Computed properties of Pb2Zn2SSe3 (Pm)

Pb2Zn2SSe3 was built from Pb2Cd2SSe3 (Pm; itself made from PbSe by substitution) by replacing Cd by Zn.

Method
We optimised the atoms and lattice with plane-wave PBE in GPAW, keeping the symmetry. We then ran r2SCAN+rVV10 (VASP) on the result. For comparison we relaxed it with the machine-learned potential PET-OMat-S.

Computing times, on virtual CPUs of a shared server
Method | k-points | One run
PBE (GPAW) | 4×6×4 | 4.7 min on 2 CPUs
r2SCAN+rVV10 (VASP) | 4×6×4 | not given
PET-OMat-S | n/a | under 1 s on 1 CPU
One run is the wall time to compute the 8-atom cell from scratch, at fixed geometry with those k-points, plus any analysis of its bands, orbitals and charges, which differs between methods.

A machine-learned potential finds that this structure, once disturbed, distorts and gains at least 81 meV per atom. Spin-orbit coupling is left out of the properties listed below, though the crystal holds Pb. The formation energy's elemental references include the S8 molecule. In PBE, the valence edge lies off the points of symmetry and was only roughly located, which at times puts the hole mass 10% or more off.

Structure
The crystal is monoclinic (Pm). Its primitive cell in POSCAR format:
Pb2Zn2SSe3
1.0
7.1086 0 -0.2726
0 3.9267 0
-2.6121 0 7.444
S Se Zn Pb
1 3 2 2
Direct
0.7064 0.5 0.6596
0.7931 0 0.2629
0.2804 0.5 0.2408
0.2115 0 0.6741
0.5072 0 0.5789
0.97 0.5 0.54
0.0131 0 0.0194
0.5182 0.5 0.0242

Pb has 3 Se at 2.81 to 2.92 Å.

Properties
Property | Method and value
Band gap (eV) | PBE gives 0.38, r2SCAN+rVV10 gives 0.67
Formation energy (eV/atom) | PBE gives −0.474, PET-OMat-S gives −0.482
Volume per atom (Å³) | PBE gives 25.62, PET-OMat-S gives 25.04
Harmonic-mean electron mass (m_e) | PBE gives 0.263
Harmonic-mean hole mass (m_e) | PBE gives 0.34

In PBE the gap is indirect; the valence edge is mainly Se p; the conduction edge is mainly Zn s and Pb p.

Stability
At 0 K, PET-OMat-S finds it unstable against strain.